Computed properties of Bi2Sb2S3Te2Se (Cm)

This crystal was modelled from Bi2Sb2S3Te3 (Cm; itself made from Sb2Te3 by substitution) by replacing 33.3% of the Te by Se in an ordered pattern.

Structure relaxed by PBE+D3(BJ) in the program VASP. Also run on that structure: the hybrid HSE06@PBE (GPAW). Relaxed separately: the machine-learned potential PET-OMAD-S+D3(BJ).

Computing times, on virtual CPUs of a shared server
Method | k-points | One run
PBE+D3(BJ) (VASP) | 7×7×3 | not given
r2SCAN (VASP) | 7×7×3 | not given
HSE06@PBE (GPAW) | 4×4×2 | 5.3 min on 4 CPUs
PET-OMAD-S+D3(BJ) | n/a | under 1 s on 1 CPU
One run is the wall time to compute the 10-atom cell from scratch, at fixed geometry with those k-points, plus any analysis of its bands, orbitals and charges, which differs between methods.

The HSE06@PBE k-mesh misses a band edge, which was reached by a step of 0.19 eV along the PBE+D3(BJ) bands. Spin-orbit coupling is left out of the properties listed below, though the crystal holds Bi and Te. The formation energy's elemental references include the S8 molecule.

The crystal is monoclinic, Cm (No. 8), with a = 14.807 Å, b = 4.029 Å, c = 9.086 Å, β = 94.5°. Its sites are S 2a (0.5626, 0, 0.333), 2a (0.6513, 0, 0.992), 2a (0.3542, 0, 0.019); Sb 2a (0.0255, 0, 0.807), 2a (0.7767, 0, 0.821); Se 2a (0.8261, 0, 0.373); Te 2a (0.1770, 0, 0.631), 2a (0.4333, 0, 0.629); Bi 2a (0.9702, 0, 0.194), 2a (0.2231, 0, 0.201).

At 0 K, PET-OMAD-S+D3(BJ) finds no imaginary vibration in a supercell of 80 atoms. Its PBE+D3(BJ) energy of mixing from Bi2Sb2S3Te3 and Bi2Sb2S3Se3 in the Cm structure is −4 meV/atom.

Method | Band gap (eV) | Formation energy (eV/atom) | Volume per atom (Å³) | Bulk modulus (GPa)
PBE+D3(BJ) | 0.34 | −0.285 | 27.02 | n/a
HSE06@PBE | 0.68 | n/a | n/a | n/a
PET-OMAD-S+D3(BJ) | n/a | −0.296 | 25.29 | 40

In PBE+D3(BJ) the gap is indirect; the valence edge is mainly Te p and S p.